Crystal record: Sr2V2Ir4Ge3 (Cmcm)

The starting structure is that of Ba2Ir4Ge5 (Cmcm), with the Ge on one of its sites replaced by V, and Ba replaced by Sr.

Method
VASP relaxed the atoms and the lattice in PBE, with PBE PAW potentials (V_pv, Ge_d, Sr_sv, Ir), a 520 eV cutoff, Gaussian smearing of 0.1 eV and 4×4×2 k-points along the computed cell's own vectors. The spins are collinear and spin–orbit coupling is left out, so no moment has an orbital part. An atom's moment is the part within a sphere round it, so the atoms' moments needn't add up to the cell's.

Computing times, on virtual CPUs of a shared Intel Xeon server
Method | k-points | Work | Runs | Total CPU time
PBE (VASP) | 4×4×2 | 1 cell of 22 atoms, relaxed | 5 | 5.1 h
A total includes any relaxation, mostly from another method's geometry, and further runs for band edges, spin states, other properties or references, whose cells and meshes can differ.

A machine-learned potential finds that the relaxed structure, once disturbed, distorts and gains about 29 meV per atom or more. The atoms moved far, or the cell changed much in shape, as it relaxed. So its bonds may not be those of the starting structure. The PBE formation energy is against the pure elements, each relaxed by the same method, and has no fitted corrections. In a test on known compounds, such values lay typically 0.05 eV per atom from measured enthalpies, and over 0.18 in one case of ten. It doesn't show whether the crystal is stable against other compounds.

Structure
The crystal is orthorhombic (Cmcm). Its 22-atom cell in extended XYZ format, in Å:
22
Lattice="5.1423 -3.7912 0 5.1423 3.7912 0 0 0 11.462" pbc="T T T"
V 3.591 0.423 2.865
V 3.591 -0.423 8.596
V 6.694 -0.423 8.596
V 6.694 0.423 2.865
Ge 5.142 -1.195 4.672
Ge 5.142 1.195 6.79
Ge 5.142 -1.195 1.059
Ge 5.142 1.195 10.403
Ge 5.142 3.576 2.865
Ge 5.142 -3.576 8.596
Sr 2.022 0 5.731
Sr 2.022 0 0
Sr 8.263 0 5.731
Sr 8.263 0 0
Ir 6.774 -2.073 2.865
Ir 6.774 2.073 8.596
Ir 3.51 2.073 8.596
Ir 3.51 -2.073 2.865
Ir 5.142 1.525 4.331
Ir 5.142 -1.525 7.131
Ir 5.142 1.525 1.4
Ir 5.142 -1.525 10.062

Spin moments in μB, in the same order of atoms:
PBE: 0.00 0.00 0.00 0.00 0.00 0.00 0.00 0.00 0.00 0.00 0.00 0.00 0.00 0.00 0.00 0.00 0.00 0.00 0.00 0.00 0.00 0.00

Results
Net spin moment of the 22-atom cell: PBE gives 0.00 μB
Formation energy: PBE gives −0.340 eV/atom
Volume: PBE gives 20.31 Å³ per atom

In PBE the state given has no atom with a moment of 0.1 μB or more, and no gap or one of under 0.1 eV. Its spins started with sizes of 2.5 μB on V. The crystal was first relaxed from a start with parallel spins, and two other patterns of signs were then tried at that geometry. Both ended with much the same moments as the first. An order that wasn't tried may lie lower. The relaxation kept the symmetry of the atoms and their starting spins. Any distortions of under 0.02 Å were then averaged out.